Relaxed structures: CoPd2Ni

In CoPd2Ni, every Pd atom was replaced by Fe or Pt. Each began in the structure of CoPd2Ni, and the atoms and the lattice relaxed within its symmetry.

CoPd2Ni (Pmm2), spin-polarized, relaxed in PBE (VASP):
{"group": "Pmm2", "cell": {"a": 2.678, "b": 3.659, "c": 5.429}, "sites": [["Co", "1d", 0.5, 0.5, 0.2638], ["Ni", "1a", 0, 0, 0.4853], ["Pd", "1a", 0, 0, 0.0179], ["Pd", "1d", 0.5, 0.5, 0.7329]]}

CoFe2Ni (Pmm2), spin-polarized, relaxed in PBE (VASP) (doubtful):
{"group": "Pmm2", "cell": {"a": 2.491, "b": 3.587, "c": 5.084}, "sites": [["Co", "1d", 0.5, 0.5, 0.2494], ["Fe", "1a", 0, 0, 0.0073], ["Fe", "1d", 0.5, 0.5, 0.7424], ["Ni", "1a", 0, 0, 0.5008]]}

CoFe2Ni (Pmm2), held on the lattice of CoPd2Ni, spin-polarized, relaxed in PBE (VASP):
{"group": "Pmm2", "cell": {"a": 2.678, "b": 3.659, "c": 5.428}, "sites": [["Co", "1d", 0.5, 0.5, 0.245], ["Fe", "1a", 0, 0, 0.0126], ["Fe", "1d", 0.5, 0.5, 0.739], ["Ni", "1a", 0, 0, 0.5034]]}
